Crystal record: ScZr2Al6 (P6/mmm)

This crystal was modelled from ScZr2Ga6 (P6/mmm) by replacing Ga by Al.

Structure relaxed by r2SCAN in our DFT code. Relaxed separately: PBEsol (our DFT code) and the machine-learned potential PET-OMat-S.

Computing times, on virtual CPUs of a shared Intel Xeon server
Method | k-points | One run
r2SCAN (our DFT code) | 5×5×8 | 41 s on 1 CPU
r2SCAN (VASP) | 5×5×8 | not given
PBEsol (our DFT code) | 5×5×8 | 27 s on 1 CPU
SCAN+rVV10 (VASP) | 5×5×8 | not given
LAK (VASP) | 5×5×8 | not given
HSE06 (our DFT code) | 5×5×8 | 53 s on 4 CPUs
HISS (our DFT code) | 5×5×8 | 46 s on 4 CPUs
PET-OMat-S | n/a | under 1 s on 1 CPU
One run is the wall time to compute the 9-atom cell from scratch, at fixed geometry with those k-points, plus any analysis of its bands, orbitals and charges, which differs between methods.

The cell's proportions changed by 22% as it relaxed. A machine-learned potential finds that this structure, once disturbed, distorts and gains at least 19 meV per atom. The density of states is a broadened average over interpolated bands, and can be 20% or more from the value at the Fermi level itself.

The crystal is hexagonal (P6/mmm). Its primitive cell in JSON:
{"lattice_angstrom": [[7.689, 0.0, 0.0], [-3.8445, 6.6589, 0.0], [0.0, 0.0, 3.1639]], "species": ["Sc", "Al", "Al", "Al", "Al", "Al", "Al", "Zr", "Zr"], "fractional": [[0.0, 0.0, 0.0], [0.3327, 0.0, 0.5], [0.6673, 0.0, 0.5], [0.3327, 0.3327, 0.5], [0.6673, 0.6673, 0.5], [0.0, 0.3327, 0.5], [0.0, 0.6673, 0.5], [0.3333, 0.6667, 0.0], [0.6667, 0.3333, 0.0]]}

At 0 K, PBEsol finds no imaginary vibration at the zone centre, though PET-OMat-S finds it unstable, with imaginary vibration in a supercell of 36 atoms (down to 40i cm⁻¹).

Property | r2SCAN | PBEsol | PET-OMat-S
Formation energy (eV/atom) | −0.508 | −0.467 | −0.459
Volume per atom (Å³) | 18.00 | 17.74 | 18.20
Bulk modulus (GPa) | n/a | 106 | 98
Density of states at E_F (states/eV per atom) | 0.34 | 0.37 | n/a
Shear modulus (GPa) | n/a | 78 | 64

It has no band gap in r2SCAN. It has none in HSE06 or HISS either.